Computed properties of RbBC7 (Amm2)

This crystal was built from CsBC7 (Amm2; itself made from CsC8 by substitution) by replacing Cs by Rb.

PBEsol: plane-wave DFT (VASP), gave the structure
PET-OMAD-S: machine-learned potential, relaxed for itself

Computing times, on virtual CPUs of a shared server
Method | k-points | One run
PBEsol (VASP) | 6×7×7 | 2.2 min on 1 CPU
PET-OMAD-S | n/a | under 1 s on 1 CPU
One run is the wall time to compute the 9-atom cell from scratch, at fixed geometry with those k-points, plus any analysis of its bands, orbitals and charges, which differs between methods.

The formation energy's elemental references include diamond-cubic C.

The crystal is orthorhombic (Amm2). Its primitive cell in fractional coordinates:
a, b, c = 5.598, 5.056, 5.056 Å; α, β, γ = 59.98°, 90°, 90°
B 0 0.8311 0.8311
C 0 0.8279 0.3336
C 0 0.165 0.165
C 0 0.6604 0.1731
C 0 0.3336 0.8279
C 0 0.1731 0.6604
C 0 0.6606 0.6606
C 0 0.333 0.333
Rb 0.5 0.0151 0.0151

Property | Method and value
Formation energy (eV/atom) | PBEsol gives −0.118, PET-OMAD-S gives −0.099
Volume per atom (Å³) | PBEsol gives 13.77, PET-OMAD-S gives 13.74
Bulk modulus (GPa) | PET-OMAD-S gives 98

At 0 K, PET-OMAD-S finds no imaginary vibration in a supercell of 72 atoms.